Relaxed structures: TaCl3Br

In TaCl3Br, every Cl atom was replaced by F or I. Each began in the structure of TaCl3Br, and the atoms and the lattice relaxed within its symmetry.

TaCl3Br (C2/m), relaxed in rVV10 (our DFT code):
{"group": "C2/m", "cell": {"a": 12.057, "b": 6.946, "c": 8.196, "beta": 131.24}, "sites": [["Br", "4i", 0.2296, 0, 0.1966], ["Cl", "4i", 0.1838, 0.5, 0.1591], ["Cl", "8j", 0.0257, 0.2426, 0.3076], ["Ta", "4g", 0, 0.2206, 0]]}

TaCl3Br (C2/m), relaxed in HSE06+D3(BJ) (our DFT code):
{"group": "C2/m", "cell": {"a": 11.989, "b": 6.817, "c": 8.122, "beta": 131.14}, "sites": [["Br", "4i", 0.2261, 0, 0.1947], ["Cl", "4i", 0.1808, 0.5, 0.1572], ["Cl", "8j", 0.0246, 0.2427, 0.3049], ["Ta", "4g", 0, 0.2198, 0]]}

TaCl3Br (C2/m), relaxed in LDA (SIESTA):
{"group": "C2/m", "cell": {"a": 11.526, "b": 6.729, "c": 8.012, "beta": 131.83}, "sites": [["Br", "4i", 0.2352, 0, 0.1917], ["Cl", "4i", 0.1889, 0.5, 0.1561], ["Cl", "8j", 0.0349, 0.2429, 0.3161], ["Ta", "4g", 0, 0.2215, 0]]}

TaF3Br (C2/m), relaxed in rVV10 (our DFT code):
{"group": "C2/m", "cell": {"a": 10.869, "b": 6.369, "c": 7.829, "beta": 133.94}, "sites": [["Br", "4i", 0.0489, 0, 0.3113], ["F", "4i", 0.0273, 0.5, 0.1879], ["F", "8j", 0.2386, 0.2549, 0.1888], ["Ta", "4g", 0, 0.2329, 0]]}

TaF3Br (C2/m), relaxed in HSE06+D3(BJ) (our DFT code):
{"group": "C2/m", "cell": {"a": 10.885, "b": 6.278, "c": 7.827, "beta": 134.0}, "sites": [["Br", "4i", 0.0434, 0, 0.3021], ["F", "4i", 0.0245, 0.5, 0.1813], ["F", "8j", 0.2353, 0.2535, 0.1906], ["Ta", "4g", 0, 0.2323, 0]]}

TaI3Br (C2/m), relaxed in rVV10 (our DFT code):
{"group": "C2/m", "cell": {"a": 13.036, "b": 7.604, "c": 9.322, "beta": 131.6}, "sites": [["Br", "4i", 0.2114, 0, 0.1665], ["I", "4i", 0.1976, 0.5, 0.1553], ["I", "8j", 0.0382, 0.2469, 0.3235], ["Ta", "4g", 0, 0.2075, 0]]}

TaI3Br (C2/m), relaxed in HSE06+D3(BJ) (our DFT code):
{"group": "C2/m", "cell": {"a": 12.727, "b": 7.412, "c": 9.12, "beta": 131.63}, "sites": [["Br", "4i", 0.2121, 0, 0.167], ["I", "4i", 0.1971, 0.5, 0.1546], ["I", "8j", 0.0384, 0.2472, 0.3241], ["Ta", "4g", 0, 0.2066, 0]]}

TaI3Br (C2/m), relaxed in LDA (SIESTA):
{"group": "C2/m", "cell": {"a": 12.529, "b": 7.348, "c": 9.057, "beta": 131.79}, "sites": [["Br", "4i", 0.2147, 0, 0.164], ["I", "4i", 0.2017, 0.5, 0.1545], ["I", "8j", 0.0434, 0.2476, 0.3289], ["Ta", "4g", 0, 0.2071, 0]]}
